Relaxed structures: MgZn2O3

One point defect at a time was put into MgZn2O3: O vacancy (site 2 of 6); Zn-on-Mg antisite (site 2 of 2); Zn vacancy (site 4 of 4). The perfect cell has 36 atoms. Its lattice was held, and the atoms relaxed.

A neutral O vacancy (site 2 of 6) in MgZn2O3 (P3m1), 36-atom cell, relaxed in PBE (VASP):
{"group": "P31m", "cell": {"a": 5.705, "c": 15.746}, "sites": [["Mg", "1a", 0, 0, 0.9968], ["Mg", "2b", "1/3", "2/3", 0.9992], ["Mg", "3c", 0, 0.336, 0.1648], ["O", "1a", 0, 0, 0.4589], ["O", "1a", 0, 0, 0.7961], ["O", "2b", "1/3", "2/3", 0.126], ["O", "2b", "1/3", "2/3", 0.4604], ["O", "2b", "1/3", "2/3", 0.7954], ["O", "3c", 0, 0.3329, 0.6278], ["O", "3c", 0, 0.3335, 0.9633], ["O", "3c", 0, 0.3347, 0.2912], ["Zn", "1a", 0, 0, 0.3305], ["Zn", "1a", 0, 0, 0.6677], ["Zn", "2b", "1/3", "2/3", 0.3327], ["Zn", "2b", "1/3", "2/3", 0.667], ["Zn", "3c", 0, 0.3323, 0.4995], ["Zn", "3c", 0, 0.334, 0.835]]}

A neutral Zn-on-Mg antisite (site 2 of 2) in MgZn2O3 (P3m1), 36-atom cell, relaxed in PBE (VASP):
{"group": "P31m", "cell": {"a": 5.705, "c": 15.746}, "sites": [["Mg", "2b", "1/3", "2/3", 0.9993], ["Mg", "3c", 0, 0.3349, 0.1642], ["O", "1a", 0, 0, 0.1288], ["O", "1a", 0, 0, 0.4597], ["O", "1a", 0, 0, 0.7945], ["O", "2b", "1/3", "2/3", 0.1258], ["O", "2b", "1/3", "2/3", 0.4598], ["O", "2b", "1/3", "2/3", 0.7956], ["O", "3c", 0, 0.3337, 0.2911], ["O", "3c", 0, 0.3337, 0.6275], ["O", "3c", 0, 0.3355, 0.9627], ["Zn", "1a", 0, 0, 0.001], ["Zn", "1a", 0, 0, 0.3316], ["Zn", "1a", 0, 0, 0.6666], ["Zn", "2b", "1/3", "2/3", 0.332], ["Zn", "2b", "1/3", "2/3", 0.6675], ["Zn", "3c", 0, 0.3317, 0.835], ["Zn", "3c", 0, 0.3334, 0.4994]]}

A neutral Zn vacancy (site 4 of 4) in MgZn2O3 (P3m1), 36-atom cell, spin-polarized, relaxed in PBE (VASP):
{"group": "P31m", "cell": {"a": 5.705, "c": 15.746}, "sites": [["Mg", "1a", 0, 0, 0.9941], ["Mg", "2b", "1/3", "2/3", 0.0005], ["Mg", "3c", 0, 0.3312, 0.1624], ["O", "1a", 0, 0, 0.123], ["O", "1a", 0, 0, 0.46], ["O", "1a", 0, 0, 0.8158], ["O", "2b", "1/3", "2/3", 0.1269], ["O", "2b", "1/3", "2/3", 0.4567], ["O", "2b", "1/3", "2/3", 0.7962], ["O", "3c", 0, 0.3316, 0.2899], ["O", "3c", 0, 0.339, 0.965], ["O", "3c", 0, 0.3782, 0.6232], ["Zn", "1a", 0, 0, 0.3317], ["Zn", "2b", "1/3", "2/3", 0.3297], ["Zn", "2b", "1/3", "2/3", 0.6692], ["Zn", "3c", 0, 0.3335, 0.5005], ["Zn", "3c", 0, 0.3338, 0.8362]]}
